Relaxed structures: CoTi

Films of CoTi with (110) faces were cut to different thicknesses. Each has the bulk's composition, and bare surfaces. The in-plane lattice was held at the bulk's, and all atoms relaxed.

The (110) surface of CoTi (Pm-3m), 4.2 Å film, relaxed in PBEsol (VASP) (doubtful):
4
Lattice="2.9334 0 0 0 4.1484 0 0 0 15.0762" pbc="T T F"
Ti 0 2.074 6.469
Co 1.467 0 6.759
Co 1.467 2.074 8.317
Ti 0 0 8.607

The (110) surface of CoTi (Pm-3m), 12.5 Å film, spin-polarized, relaxed in PBEsol (VASP):
12
Lattice="2.9334 0 0 0 4.1484 0 0 0 23.3808" pbc="T T F"
Ti 0 2.074 6.436
Co 1.467 0 6.729
Co 1.467 2.074 8.539
Ti 0 0 8.567
Co 1.467 0 10.658
Ti 0 2.074 10.652
Ti 0 0 12.729
Co 1.467 2.074 12.722
Co 1.467 0 14.842
Ti 0 2.074 14.813
Co 1.467 2.074 16.652
Ti 0 0 16.945

The (110) surface of CoTi (Pm-3m), 16.6 Å film, spin-polarized, relaxed in PBEsol (VASP):
16
Lattice="2.9334 0 0 0 4.1484 0 0 0 27.5331" pbc="T T F"
Ti 0 2.074 6.43
Co 1.467 0 6.73
Co 1.467 2.074 8.547
Ti 0 0 8.561
Ti 0 2.074 10.647
Co 1.467 0 10.652
Ti 0 0 12.73
Co 1.467 2.074 12.717
Co 1.467 0 14.816
Ti 0 2.074 14.803
Ti 0 0 16.886
Co 1.467 2.074 16.881
Co 1.467 0 18.987
Ti 0 2.074 18.972
Co 1.467 2.074 20.803
Ti 0 0 21.103
